Cd4STe3 (C2/m)

Cd4STe3 was built from Pb4STe3 (C2/m; itself made from PbTe by substitution) by replacing Pb by Cd.

How was it computed?
The DFT code relaxed the cell in r2SCAN, with the DFT code's soft PAW datasets, plane waves to 500 eV, Gaussian smearing of 0.1 eV. A copy was also relaxed with PBEsol and the machine-learned potential PET-OMat-S.

Computing times, on virtual CPUs of a shared Intel Xeon server
Method | k-points | One run
r2SCAN | 9×9×5 | 3 min on 4 CPUs
PBEsol | 9×9×5 | 5.8 min on 2 CPUs
HSE06 | 5×5×3 | 6.1 min on 2 CPUs
PET-OMat-S | n/a | under 1 s on 1 CPU
One run is the wall time to compute the 8-atom cell from scratch, at fixed geometry with those k-points, plus any analysis of its bands, orbitals and charges, which differs between methods.

A machine-learned potential finds that this structure, once disturbed, distorts and gains at least 43 meV per atom. The formation energy's elemental references include the S8 molecule. The density of states is a broadened average over interpolated bands, and can be 20% or more from the value at the Fermi level itself.

What does the calculation predict?
Formation energy (eV/atom): r2SCAN gives −0.456, PBEsol gives −0.309, PET-OMat-S gives −0.318
Volume per atom (Å³): r2SCAN gives 26.27, PBEsol gives 25.19, PET-OMat-S gives 26.99
Bulk modulus (GPa): PET-OMat-S gives 45
Density of states at E_F (states/eV per atom): r2SCAN gives 0.24, PBEsol gives 0.35

It has no band gap in r2SCAN, and the states at the Fermi level are mainly Te p.

What is known of its stability?
At 0 K, PBEsol finds no imaginary vibration at the zone centre, though PET-OMat-S finds it unstable, with imaginary vibration at the zone centre (down to 44i cm⁻¹).

Where are the atoms?
The crystal is monoclinic (C2/m). Its primitive cell in fractional coordinates:
a, b, c = 7.306, 7.306, 7.304 Å; α, β, γ = 99.86°, 99.86°, 33.22°
S 0 0 0.5
Te 0.7482 0.7482 0.7418
Te 0.5 0.5 0
Te 0.2518 0.2518 0.2582
Cd 0.8776 0.8776 0.1511
Cd 0.6122 0.6122 0.3921
Cd 0.3878 0.3878 0.6079
Cd 0.1224 0.1224 0.8489